Relaxed structures: Ba3AlAs3

In Ba3AlAs3, one Ba atom in 12 (7-fold site) was replaced by K, Sr or Cs. All runs used one cell of 28 atoms, in which the atoms and the lattice relaxed.

K substituting for Ba (7-fold site) in Ba3AlAs3 (Cmce), 1 in 12, relaxed in PBEsol:
28
Lattice="0.0192 -6.8048 0.003 -9.876 3.4303 -0.0092 -0.0103 0.0059 -13.1924" pbc="T T T"
Al -1.606 0.017 -13.169
As -9.856 2.023 -11.926
As -3.055 -5.485 -11.599
As -6.767 -2.086 -11.627
Ba -3.458 -2.12 -11.487
Ba -6.385 1.283 -11.496
Ba -9.85 -1.114 -11.157
Ba -9.847 2.287 -8.627
Ba -6.352 -2.118 -8.27
As -3.055 -2.107 -8.254
Ba -3.407 -5.547 -8.237
As -6.767 1.287 -8.188
As -0.07 -4.783 -7.867
Al -8.273 -0.001 -6.625
Al -1.681 -3.292 -6.546
As -9.825 1.458 -5.355
As -6.869 -1.324 -5.059
As -3.113 -4.608 -5.017
Ba -6.418 2.118 -4.905
K -3.523 -1.207 -4.848
Ba -0.087 -5.652 -4.613
Ba -0.02 -2.229 -2.055
Ba -6.38 -1.294 -1.789
Ba -3.435 -4.691 -1.733
As -6.775 2.092 -1.567
As -3.092 -1.284 -1.481
As -9.836 -1.966 -1.285
Al -8.214 -3.385 -0.006

Sr substituting for Ba (7-fold site) in Ba3AlAs3 (Cmce), 1 in 12, relaxed in PBEsol:
28
Lattice="0.0024 -6.7953 0.0046 -9.8343 3.4011 0.0162 0.0247 0.009 -13.166" pbc="T T T"
As 0.006 -1.399 -11.902
As -3.062 -5.486 -11.594
As -6.717 -2.088 -11.588
Ba -6.363 1.287 -11.453
Ba -3.422 -2.106 -11.447
Ba -9.802 -1.156 -11.134
Ba 0.005 -1.151 -8.59
Ba -3.439 -5.514 -8.26
Ba -6.362 -2.11 -8.272
As -3.093 -2.053 -8.064
As -6.745 1.323 -8.141
As 0.01 -4.789 -7.846
Al -8.181 0.01 -6.564
Al -1.62 -3.387 -6.548
As -9.817 1.41 -5.279
As -3.065 -4.71 -4.989
As -6.684 -1.296 -5.007
Sr -3.451 -1.297 -4.877
Ba -6.343 2.119 -4.863
Ba -9.802 -2.241 -4.548
Ba -0.01 -2.242 -2.027
Ba -3.455 -4.671 -1.719
Ba -6.371 -1.276 -1.712
As -3.098 -1.296 -1.616
As -6.76 2.093 -1.559
As -0.001 -5.385 -1.271
Al -8.208 -3.395 0.011
Al -1.64 0.002 -0.023

Cs substituting for Ba (7-fold site) in Ba3AlAs3 (Cmce), 1 in 12, relaxed in PBEsol:
28
Lattice="0.0111 -6.8266 -0.0038 -9.9088 3.4294 -0.0309 -0.0437 -0.0073 -13.2586" pbc="T T T"
Al -8.293 -3.422 -13.278
Al -1.646 0.002 -13.208
As -9.915 2.002 -12.005
As -3.115 -5.502 -11.671
As -6.847 -2.126 -11.687
Ba -3.52 -2.143 -11.551
Ba -6.436 1.26 -11.565
Ba -9.937 -1.136 -11.251
Ba -9.85 2.274 -8.716
As -3.036 -2.137 -8.368
Ba -3.42 -5.561 -8.34
Ba -6.381 -2.143 -8.334
As -6.776 1.251 -8.215
As -0.079 -4.818 -7.924
Al -8.324 -0.035 -6.68
Al -1.664 -3.307 -6.645
As -9.872 1.445 -5.429
As -3.153 -4.562 -5.097
As -7.003 -1.381 -5.083
Cs -3.545 -1.142 -4.888
Ba -6.502 2.107 -4.936
Ba -0.145 -5.673 -4.648
Ba -0.015 -2.238 -2.047
Ba -6.424 -1.319 -1.787
Ba -3.46 -4.707 -1.71
As -6.793 2.078 -1.584
As -3.098 -1.303 -1.429
As -9.882 -2.005 -1.319
